Relaxed structures: Nb2PtSi2

In Nb2PtSi2, one Pt atom in 6 was replaced by Co or Au. All runs used one cell of 30 atoms, in which the atoms and the lattice relaxed.

Nb2PtSi2 (P4/mbm), relaxed in r2SCAN:
{"group": "P4/mbm", "cell": {"a": 6.357, "c": 3.741}, "sites": [["Nb", "4g", 0.1717, 0.6717, 0], ["Pt", "2b", 0, 0, 0.5], ["Si", "4h", 0.1293, 0.3707, 0.5]]}

Nb2PtSi2 (P4/mbm), relaxed in PBEsol:
{"group": "P4/mbm", "cell": {"a": 6.329, "c": 3.724}, "sites": [["Nb", "4g", 0.1715, 0.6715, 0], ["Pt", "2b", 0, 0, 0.5], ["Si", "4h", 0.1297, 0.3703, 0.5]]}

Nb2PtSi2 (P4/mbm), relaxed in r2SCAN+rVV10:
{"group": "P4/mbm", "cell": {"a": 6.343, "c": 3.732}, "sites": [["Nb", "4g", 0.1717, 0.6717, 0], ["Pt", "2b", 0, 0, 0.5], ["Si", "4h", 0.1293, 0.3707, 0.5]]}

Nb2PtSi2 (P4/mbm), relaxed in HSE06:
{"group": "P4/mbm", "cell": {"a": 6.348, "c": 3.713}, "sites": [["Nb", "4g", 0.1721, 0.6721, 0], ["Pt", "2b", 0, 0, 0.5], ["Si", "4h", 0.1293, 0.3707, 0.5]]}

Nb2PtSi2 (P4/mbm), relaxed in HSEsol:
{"group": "P4/mbm", "cell": {"a": 6.312, "c": 3.692}, "sites": [["Nb", "4g", 0.172, 0.672, 0], ["Pt", "2b", 0, 0, 0.5], ["Si", "4h", 0.1294, 0.3706, 0.5]]}

Co substituting for Pt in Nb2PtSi2 (P4/mbm), 1 in 6, relaxed in r2SCAN:
{"group": "P4/m", "cell": {"a": 6.314, "c": 11.265}, "sites": [["Co", "1a", 0, 0, 0], ["Nb", "4k", 0.1714, 0.6713, 0.5], ["Nb", "8l", 0.1693, 0.6736, 0.1641], ["Pt", "1c", 0.5, 0.5, 0], ["Pt", "2g", 0, 0, 0.332], ["Pt", "2h", 0.5, 0.5, 0.3323], ["Si", "4j", 0.1226, 0.3589, 0], ["Si", "8l", 0.1298, 0.3703, 0.3323]]}

Co substituting for Pt in Nb2PtSi2 (P4/mbm), 1 in 6, relaxed in PBEsol:
{"group": "P4/m", "cell": {"a": 6.287, "c": 11.213}, "sites": [["Co", "1a", 0, 0, 0], ["Nb", "4k", 0.1712, 0.6712, 0.5], ["Nb", "8l", 0.1697, 0.6727, 0.1644], ["Pt", "1c", 0.5, 0.5, 0], ["Pt", "2g", 0, 0, 0.332], ["Pt", "2h", 0.5, 0.5, 0.3326], ["Si", "4j", 0.1228, 0.3582, 0], ["Si", "8l", 0.1302, 0.37, 0.3323]]}

Co substituting for Pt in Nb2PtSi2 (P4/mbm), 1 in 6, relaxed in r2SCAN+rVV10:
{"group": "P4/m", "cell": {"a": 6.301, "c": 11.237}, "sites": [["Co", "1a", 0, 0, 0], ["Nb", "4k", 0.1712, 0.6715, 0.5], ["Nb", "8l", 0.1694, 0.6735, 0.1642], ["Pt", "1c", 0.5, 0.5, 0], ["Pt", "2g", 0, 0, 0.332], ["Pt", "2h", 0.5, 0.5, 0.3325], ["Si", "4j", 0.1226, 0.3588, 0], ["Si", "8l", 0.1298, 0.3703, 0.3323]]}

Co substituting for Pt in Nb2PtSi2 (P4/mbm), 1 in 6, relaxed in HSE06:
{"group": "P4/m", "cell": {"a": 6.307, "c": 11.172}, "sites": [["Co", "1a", 0, 0, 0], ["Nb", "4k", 0.1719, 0.6713, 0.5], ["Nb", "8l", 0.1698, 0.6738, 0.164], ["Pt", "1c", 0.5, 0.5, 0], ["Pt", "2g", 0, 0, 0.3319], ["Pt", "2h", 0.5, 0.5, 0.3321], ["Si", "4j", 0.1223, 0.3584, 0], ["Si", "8l", 0.1297, 0.3703, 0.3323]]}

Co substituting for Pt in Nb2PtSi2 (P4/mbm), 1 in 6, relaxed in HSEsol:
{"group": "P4/m", "cell": {"a": 6.269, "c": 11.114}, "sites": [["Co", "1a", 0, 0, 0], ["Nb", "4k", 0.1718, 0.6714, 0.5], ["Nb", "8l", 0.17, 0.6734, 0.164], ["Pt", "1c", 0.5, 0.5, 0], ["Pt", "2g", 0, 0, 0.3318], ["Pt", "2h", 0.5, 0.5, 0.3322], ["Si", "4j", 0.1222, 0.358, 0], ["Si", "8l", 0.1299, 0.3702, 0.3323]]}

Au substituting for Pt in Nb2PtSi2 (P4/mbm), 1 in 6, relaxed in r2SCAN:
{"group": "P4/m", "cell": {"a": 6.394, "c": 11.15}, "sites": [["Au", "1a", 0, 0, 0], ["Nb", "4k", 0.1721, 0.6725, 0.5], ["Nb", "8l", 0.1735, 0.6706, 0.1668], ["Pt", "1c", 0.5, 0.5, 0], ["Pt", "2g", 0, 0, 0.3325], ["Pt", "2h", 0.5, 0.5, 0.3335], ["Si", "4j", 0.1331, 0.3772, 0], ["Si", "8l", 0.1292, 0.3711, 0.3335]]}

Au substituting for Pt in Nb2PtSi2 (P4/mbm), 1 in 6, relaxed in PBEsol:
{"group": "P4/m", "cell": {"a": 6.368, "c": 11.092}, "sites": [["Au", "1a", 0, 0, 0], ["Nb", "4k", 0.1721, 0.6721, 0.5], ["Nb", "8l", 0.1731, 0.6704, 0.1668], ["Pt", "1c", 0.5, 0.5, 0], ["Pt", "2g", 0, 0, 0.3325], ["Pt", "2h", 0.5, 0.5, "1/3"], ["Si", "4j", 0.1331, 0.3764, 0], ["Si", "8l", 0.1294, 0.3706, 0.3335]]}

Au substituting for Pt in Nb2PtSi2 (P4/mbm), 1 in 6, relaxed in r2SCAN+rVV10:
{"group": "P4/m", "cell": {"a": 6.38, "c": 11.122}, "sites": [["Au", "1a", 0, 0, 0], ["Nb", "4k", 0.1722, 0.6726, 0.5], ["Nb", "8l", 0.1734, 0.6707, 0.1668], ["Pt", "1c", 0.5, 0.5, 0], ["Pt", "2g", 0, 0, 0.3325], ["Pt", "2h", 0.5, 0.5, 0.3335], ["Si", "4j", 0.133, 0.377, 0], ["Si", "8l", 0.1292, 0.371, 0.3335]]}

Au substituting for Pt in Nb2PtSi2 (P4/mbm), 1 in 6, relaxed in HSE06:
{"group": "P4/m", "cell": {"a": 6.384, "c": 11.072}, "sites": [["Au", "1a", 0, 0, 0], ["Nb", "4k", 0.1721, 0.6727, 0.5], ["Nb", "8l", 0.1739, 0.67, 0.167], ["Pt", "1c", 0.5, 0.5, 0], ["Pt", "2g", 0, 0, 0.3324], ["Pt", "2h", 0.5, 0.5, 0.3338], ["Si", "4j", 0.1333, 0.3774, 0], ["Si", "8l", 0.1293, 0.371, 0.3335]]}

Au substituting for Pt in Nb2PtSi2 (P4/mbm), 1 in 6, relaxed in HSEsol:
{"group": "P4/m", "cell": {"a": 6.348, "c": 11.01}, "sites": [["Au", "1a", 0, 0, 0], ["Nb", "4k", 0.1724, 0.6727, 0.5], ["Nb", "8l", 0.1739, 0.6703, 0.167], ["Pt", "1c", 0.5, 0.5, 0], ["Pt", "2g", 0, 0, 0.3325], ["Pt", "2h", 0.5, 0.5, 0.3337], ["Si", "4j", 0.1332, 0.3771, 0], ["Si", "8l", 0.1293, 0.3709, 0.3335]]}
